YFe2BSi (I4mm)

The starting structure is a calculated one from the Open Quantum Materials Database.

How was it computed?
r2SCAN: meta-GGA DFT (our DFT code), gave the structure
HSE06: hybrid DFT (our DFT code), at the r2SCAN geometry
PBEsol: plane-wave DFT (our DFT code), relaxed for itself

Computing times, on virtual CPUs of a shared Intel Xeon server
Method | k-points | One run
r2SCAN (our DFT code) | 10×10×10 | 2 min on 1 CPU
r2SCAN (VASP) | 10×10×10 | not given
PBEsol (our DFT code) | 10×10×10 | 97 s on 1 CPU
r2SCAN (our DFT code, second run) | 10×10×10 | 75 s on 1 CPU
MGGAC (VASP) | 10×10×10 | not given
HSE06 (our DFT code) | 10×10×10 | 73 s on 12 CPUs
HISS (our DFT code) | 10×10×10 | 96 s on 12 CPUs
PBEsol+DMFT (w2dynamics) | 10×10×10 | not given
One run is the wall time to compute the 5-atom cell from scratch, at fixed geometry with those k-points, plus any analysis of its bands, orbitals and charges, which differs between methods. DMFT's k-points and times are for primitive cells, which can have fewer atoms, and one run covers its bands and all the iterations of its loop.

r2SCAN tends to overstate a metal's moments. HSE06 tends to make a metal's bands too wide and its moments too large, so a GGA is often nearer to measurement. The density of states is a broadened average over interpolated bands, and can be 20% or more from the value at the Fermi level itself. Bulk YFe2BSi was computed with parallel spins. At its relaxed geometry under PBEsol, one antiparallel start ends within 15 meV per magnetic atom, so the true order is left open. That test may not hold for r2SCAN, which finds much larger moments. A review of the runs doubts the spin moment per atom and density of states from HISS (our DFT code), as the run may have ended in a false, metastable or unconverged electronic or spin state.

Where are the atoms?
The crystal is tetragonal (I4mm). Its primitive cell in POSCAR format:
YFe2BSi
1.0
-3.6649 0 0
0 3.6649 0
1.8324 -1.8324 -4.9786
B Si Fe Y
1 1 2 1
Direct
0.3944 0.3944 0.7889
0.6164 0.6164 0.2328
0.7657 0.2657 0.5315
0.2657 0.7657 0.5315
0.9998 0.9998 0.9997

What does the calculation predict?
Formation energy (eV/atom): r2SCAN gives −0.410, PBEsol gives −0.570
Spin moment per atom (μB): r2SCAN gives 0.80, HSE06 gives 1.11, PBEsol gives 0.27
Volume per atom (Å³): r2SCAN gives 13.37, PBEsol gives 12.84
Bulk modulus (GPa): PBEsol gives 139
Density of states at E_F (states/eV per atom): r2SCAN gives 0.44, HSE06 gives 0.41, PBEsol gives 0.84
Shear modulus (GPa): PBEsol gives 86

It has no band gap in r2SCAN. It has none in HSE06 or HISS either. Dynamical mean-field theory (PBEsol+DMFT in w2dynamics; U = 6.6 eV and J = 0.82 eV on Fe d) describes the paramagnet at 600 K. Such results depend on U and J. The paramagnet is a metal whose quasiparticles are damped, so its mass enhancement is rough. It has a mass enhancement of 2.7 and unscreened d moments of up to 1.2 μB.

What is known of its stability?
At 0 K, PBEsol finds no imaginary vibration at the zone centre.